Relaxed structures: In3AlSb4

The Al and In atoms of In3AlSb4 were arranged in different patterns on the sites that they share. All patterns used one cell of 16 atoms with 8 of these sites, and the atoms and the lattice relaxed.

In3AlSb4 (Cm), Cm order with 42% unlike pairs, relaxed in r2SCAN (VASP):
{"group": "Cm", "cell": {"a": 29.92, "b": 4.576, "c": 7.902, "beta": 94.97}, "sites": [["Al", "2a", 0.0014, 0.5, 0.4999], ["Al", "2a", 0.249, 0.5, 0.25], ["In", "2a", 0.1248, 0, 0.3744], ["In", "2a", 0.1248, 0.5, 0.8754], ["In", "2a", 0.2516, 0, 0.7507], ["In", "2a", 0.3733, 0, 0.1301], ["In", "2a", 0.3763, 0.5, 0.6192], ["In", "2a", 0.4988, 0.5, 0.0005], ["Sb", "2a", 0.0295, 0, 0.3531], ["Sb", "2a", 0.0299, 0.5, 0.8334], ["Sb", "2a", 0.157, 0, 0.7189], ["Sb", "2a", 0.1588, 0.5, 0.22], ["Sb", "2a", 0.278, 0, 0.1071], ["Sb", "2a", 0.2813, 0.5, 0.5794], ["Sb", "2a", 0.404, 0.5, 0.9684], ["Sb", "2a", 0.4115, 0, 0.4694]]}

In3AlSb4 (Cm), Cm order with 42% unlike pairs, relaxed in PBEsol (Quantum ESPRESSO):
{"group": "Cm", "cell": {"a": 29.707, "b": 4.552, "c": 7.846, "beta": 94.92}, "sites": [["Al", "2a", 0.0017, 0.5, 0.4996], ["Al", "2a", 0.249, 0.5, 0.2497], ["In", "2a", 0.1247, 0, 0.3743], ["In", "2a", 0.1249, 0.5, 0.8756], ["In", "2a", 0.2517, 0, 0.7507], ["In", "2a", 0.3733, 0, 0.1306], ["In", "2a", 0.3763, 0.5, 0.619], ["In", "2a", 0.4987, 0.5, 0.0001], ["Sb", "2a", 0.0295, 0, 0.3526], ["Sb", "2a", 0.0299, 0.5, 0.8336], ["Sb", "2a", 0.157, 0, 0.7189], ["Sb", "2a", 0.1588, 0.5, 0.2204], ["Sb", "2a", 0.278, 0, 0.107], ["Sb", "2a", 0.2813, 0.5, 0.5795], ["Sb", "2a", 0.4039, 0.5, 0.9686], ["Sb", "2a", 0.4116, 0, 0.4698]]}

In3AlSb4 (Cm), Cm order with 38% unlike pairs, relaxed in r2SCAN (VASP):
{"group": "Cm", "cell": {"a": 29.928, "b": 4.575, "c": 7.904, "beta": 94.99}, "sites": [["Al", "2a", 0.374, 0, 0.1285], ["Al", "2a", 0.4974, 0, 0.4976], ["In", "2a", 0.1212, 0.5, 0.8712], ["In", "2a", 0.1229, 0, 0.3782], ["In", "2a", 0.2493, 0.5, 0.2481], ["In", "2a", 0.2506, 0, 0.7541], ["In", "2a", 0.3753, 0.5, 0.623], ["In", "2a", 0.4962, 0.5, 0.0021], ["Sb", "2a", 0.0874, 0.5, 0.5269], ["Sb", "2a", 0.0908, 0, 0.0332], ["Sb", "2a", 0.2161, 0.5, 0.9041], ["Sb", "2a", 0.2179, 0, 0.4091], ["Sb", "2a", 0.3446, 0.5, 0.2706], ["Sb", "2a", 0.3457, 0, 0.7947], ["Sb", "2a", 0.4641, 0, 0.1681], ["Sb", "2a", 0.4704, 0.5, 0.6457]]}

In3AlSb4 (Cm), Cm order with 38% unlike pairs, relaxed in PBEsol (Quantum ESPRESSO):
{"group": "Cm", "cell": {"a": 29.717, "b": 4.551, "c": 7.848, "beta": 94.93}, "sites": [["Al", "2a", 0.0027, 0.5, 0.5021], ["Al", "2a", 0.1261, 0.5, 0.8713], ["In", "2a", 0.0039, 0, 0.9974], ["In", "2a", 0.1247, 0, 0.3773], ["In", "2a", 0.2492, 0.5, 0.2455], ["In", "2a", 0.2508, 0, 0.7521], ["In", "2a", 0.377, 0.5, 0.6217], ["In", "2a", 0.3789, 0, 0.1291], ["Sb", "2a", 0.0295, 0, 0.3539], ["Sb", "2a", 0.0359, 0.5, 0.8319], ["Sb", "2a", 0.1542, 0.5, 0.2056], ["Sb", "2a", 0.1555, 0, 0.7296], ["Sb", "2a", 0.282, 0.5, 0.5908], ["Sb", "2a", 0.284, 0, 0.0962], ["Sb", "2a", 0.4092, 0.5, 0.9667], ["Sb", "2a", 0.4125, 0, 0.4736]]}

In3AlSb4 (Cm), Cm order with 33% unlike pairs, relaxed in r2SCAN (VASP):
{"group": "Cm", "cell": {"a": 29.924, "b": 4.576, "c": 7.901, "beta": 94.96}, "sites": [["Al", "2a", 0.3789, 0.5, 0.6229], ["Al", "2a", 0.4996, 0, 0.5016], ["In", "2a", 0.0011, 0, 0.9972], ["In", "2a", 0.1228, 0, 0.3766], ["In", "2a", 0.1273, 0.5, 0.8713], ["In", "2a", 0.2506, 0.5, 0.2528], ["In", "2a", 0.2552, 0, 0.747], ["In", "2a", 0.3774, 0, 0.1287], ["Sb", "2a", 0.0275, 0, 0.354], ["Sb", "2a", 0.0323, 0.5, 0.8305], ["Sb", "2a", 0.1557, 0.5, 0.2205], ["Sb", "2a", 0.1603, 0, 0.7158], ["Sb", "2a", 0.2828, 0, 0.096], ["Sb", "2a", 0.2889, 0.5, 0.5922], ["Sb", "2a", 0.4064, 0.5, 0.9565], ["Sb", "2a", 0.4092, 0, 0.4813]]}

In3AlSb4 (Cm), Cm order with 33% unlike pairs, relaxed in PBEsol (Quantum ESPRESSO):
{"group": "Cm", "cell": {"a": 29.718, "b": 4.553, "c": 7.845, "beta": 94.91}, "sites": [["Al", "2a", 0.0003, 0.5, 0.4988], ["Al", "2a", 0.121, 0, 0.3774], ["In", "2a", 0.1225, 0.5, 0.8709], ["In", "2a", 0.2447, 0.5, 0.2531], ["In", "2a", 0.2495, 0, 0.7472], ["In", "2a", 0.3726, 0, 0.1287], ["In", "2a", 0.3773, 0.5, 0.6233], ["In", "2a", 0.4989, 0.5, 0.0033], ["Sb", "2a", 0.0908, 0.5, 0.5185], ["Sb", "2a", 0.0937, 0, 0.0432], ["Sb", "2a", 0.2111, 0, 0.408], ["Sb", "2a", 0.2172, 0.5, 0.9037], ["Sb", "2a", 0.3397, 0.5, 0.2841], ["Sb", "2a", 0.3444, 0, 0.7792], ["Sb", "2a", 0.4676, 0, 0.1696], ["Sb", "2a", 0.4726, 0.5, 0.6464]]}

In3AlSb4 (Cm), relaxed in r2SCAN (VASP):
{"group": "Cm", "cell": {"a": 7.903, "b": 4.578, "c": 15.159, "beta": 100.12}, "sites": [["Al", "2a", 0.0021, 0, 0.0036], ["In", "2a", 0.002, 0.5, 0.5031], ["In", "2a", 0.2501, 0.5, 0.2474], ["In", "2a", 0.2537, 0, 0.7584], ["Sb", "2a", 0.1864, 0.5, 0.0568], ["Sb", "2a", 0.1905, 0, 0.5689], ["Sb", "2a", 0.4387, 0, 0.3134], ["Sb", "2a", 0.4422, 0.5, 0.8245]]}

In3AlSb4 (Cm), relaxed in PBEsol (Quantum ESPRESSO):
{"group": "Cm", "cell": {"a": 7.848, "b": 4.555, "c": 15.059, "beta": 100.16}, "sites": [["Al", "2a", 0.0024, 0, 0.004], ["In", "2a", 0.002, 0.5, 0.503], ["In", "2a", 0.2501, 0.5, 0.2473], ["In", "2a", 0.2539, 0, 0.7584], ["Sb", "2a", 0.1864, 0.5, 0.0567], ["Sb", "2a", 0.1902, 0, 0.5688], ["Sb", "2a", 0.4384, 0, 0.3134], ["Sb", "2a", 0.4422, 0.5, 0.8245]]}
